Relaxed structures: LiAlO2

A uniaxial stress strained LiAlO2 along [0001]. Positive strain is tensile. Indices refer to the conventional cell of the ordered crystal (R-3m). On the cubic axes of the simpler crystal in which Li and Al aren't told apart, [0001] is of the type <111>. The atoms and the rest of the lattice relaxed, so that the only stress is the imposed one.

LiAlO2 (R-3m), relaxed in PBEsol (Quantum ESPRESSO):
{"group": "R-3m", "cell": {"a": 2.805, "c": 14.198}, "sites": [["Al", "3b", 0, 0, 0.5], ["Li", "3a", 0, 0, 0], ["O", "6c", 0, 0, 0.2389]]}

LiAlO2 (R-3m), -1.5% uniaxial strain along [0001], relaxed in PBEsol (Quantum ESPRESSO):
{"group": "R-3m", "cell": {"a": 2.808, "c": 13.985}, "sites": [["Al", "3b", 0, 0, 0.5], ["Li", "3a", 0, 0, 0], ["O", "6c", 0, 0, 0.2395]]}

LiAlO2 (R-3m), -3% uniaxial strain along [0001], relaxed in PBEsol (Quantum ESPRESSO):
{"group": "R-3m", "cell": {"a": 2.812, "c": 13.772}, "sites": [["Al", "3b", 0, 0, 0.5], ["Li", "3a", 0, 0, 0], ["O", "6c", 0, 0, 0.2402]]}

LiAlO2 (R-3m), -4.5% uniaxial strain along [0001], relaxed in PBEsol (Quantum ESPRESSO):
{"group": "R-3m", "cell": {"a": 2.816, "c": 13.559}, "sites": [["Al", "3b", 0, 0, 0.5], ["Li", "3a", 0, 0, 0], ["O", "6c", 0, 0, 0.2408]]}

LiAlO2 (R-3m), -4.5% uniaxial strain along [0001], other dimensions held, relaxed in PBEsol (Quantum ESPRESSO):
{"group": "R-3m", "cell": {"a": 2.805, "c": 13.559}, "sites": [["Al", "3b", 0, 0, 0.5], ["Li", "3a", 0, 0, 0], ["O", "6c", 0, 0, 0.2409]]}
